Relaxed structures: PtPd

Films of PtPd with (11-20) faces were cut to different thicknesses. Each has the bulk's composition, and bare surfaces. The in-plane lattice was held at the bulk's, and all atoms relaxed.

The (11-20) surface of PtPd (P-6m2), 4.1 Å film, relaxed in r2SCAN:
6
Lattice="4.691 0 0 0 4.7322 0 0 0 15.7201" pbc="T T F"
Pd 0 2.26 6.54
Pt 2.345 0.888 6.61
Pt 2.345 3.254 7.86
Pd 0 4.645 7.86
Pt 2.345 0.888 9.11
Pd 0 2.26 9.18

The (11-20) surface of PtPd (P-6m2), 4.1 Å film, relaxed in PBEsol:
6
Lattice="4.6315 0 0 0 4.7113 0 0 0 15.7201" pbc="T T F"
Pt 2.316 0.879 6.603
Pd 0 2.256 6.553
Pt 2.316 3.232 7.86
Pd 0 4.631 7.86
Pt 2.316 0.879 9.117
Pd 0 2.256 9.168

The (11-20) surface of PtPd (P-6m2), 6.8 Å film, relaxed in r2SCAN:
10
Lattice="4.691 0 0 0 4.7322 0 0 0 18.4402" pbc="T T F"
Pd 0 2.296 6.531
Pt 2.345 0.873 6.671
Pt 2.345 3.219 7.78
Pd 0 4.668 7.757
Pt 2.345 0.807 9.22
Pd 0 2.319 9.22
Pt 2.345 3.219 10.66
Pd 0 4.668 10.684
Pt 2.345 0.873 11.769
Pd 0 2.296 11.91

The (11-20) surface of PtPd (P-6m2), 6.8 Å film, relaxed in PBEsol:
10
Lattice="4.6315 0 0 0 4.7113 0 0 0 18.4402" pbc="T T F"
Pd 0 2.295 6.554
Pt 2.316 0.859 6.668
Pt 2.316 3.19 7.797
Pd 0 4.663 7.775
Pt 2.316 0.786 9.22
Pd 0 2.328 9.22
Pt 2.316 3.19 10.643
Pd 0 4.663 10.665
Pt 2.316 0.859 11.772
Pd 0 2.295 11.886

The (11-20) surface of PtPd (P-6m2), 9.5 Å film, relaxed in r2SCAN:
14
Lattice="4.691 0 0 0 4.7322 0 0 0 21.1603" pbc="T T F"
Pd 0 2.296 6.502
Pt 2.345 0.882 6.679
Pd 0 4.673 7.684
Pt 2.345 3.227 7.809
Pd 0 2.333 9.203
Pt 2.345 0.798 9.279
Pt 2.345 3.156 10.58
Pd 0 4.705 10.58
Pt 2.345 0.798 11.882
Pd 0 2.333 11.958
Pt 2.345 3.227 13.351
Pd 0 4.673 13.476
Pt 2.345 0.882 14.482
Pd 0 2.296 14.659

The (11-20) surface of PtPd (P-6m2), 9.5 Å film, relaxed in PBEsol:
14
Lattice="4.6315 0 0 0 4.7113 0 0 0 21.1603" pbc="T T F"
Pd 0 2.293 6.54
Pt 2.316 0.864 6.681
Pd 0 4.665 7.731
Pt 2.316 3.198 7.818
Pd 0 2.338 9.215
Pt 2.316 0.786 9.274
Pt 2.316 3.134 10.58
Pd 0 4.7 10.58
Pt 2.316 0.786 11.886
Pd 0 2.338 11.945
Pt 2.316 3.198 13.342
Pd 0 4.665 13.429
Pt 2.316 0.864 14.48
Pd 0 2.293 14.62

The (11-20) surface of PtPd (P-6m2), 12.2 Å film, relaxed in r2SCAN:
18
Lattice="4.691 0 0 0 4.7322 0 0 0 23.8804" pbc="T T F"
Pd 0 2.29 6.447
Pt 2.345 0.918 6.688
Pd 0 4.666 7.622
Pt 2.345 3.251 7.863
Pd 0 2.315 9.137
Pt 2.345 0.811 9.302
Pd 0 4.681 10.515
Pt 2.345 3.166 10.6
Pt 2.345 0.806 11.94
Pd 0 2.317 11.94
Pt 2.345 3.166 13.281
Pd 0 4.681 13.365
Pt 2.345 0.811 14.578
Pd 0 2.315 14.743
Pt 2.345 3.251 16.018
Pd 0 4.666 16.258
Pt 2.345 0.918 17.192
Pd 0 2.29 17.434

The (11-20) surface of PtPd (P-6m2), 12.2 Å film, relaxed in PBEsol:
18
Lattice="4.6315 0 0 0 4.7113 0 0 0 23.8804" pbc="T T F"
Pd 0 2.293 6.519
Pt 2.316 0.887 6.686
Pd 0 4.664 7.714
Pt 2.316 3.212 7.848
Pd 0 2.326 9.189
Pt 2.316 0.792 9.295
Pd 0 4.683 10.549
Pt 2.316 3.14 10.594
Pt 2.316 0.788 11.94
Pd 0 2.332 11.94
Pt 2.316 3.14 13.287
Pd 0 4.683 13.332
Pt 2.316 0.792 14.586
Pd 0 2.326 14.691
Pt 2.316 3.212 16.032
Pd 0 4.664 16.166
Pt 2.316 0.887 17.194
Pd 0 2.293 17.362
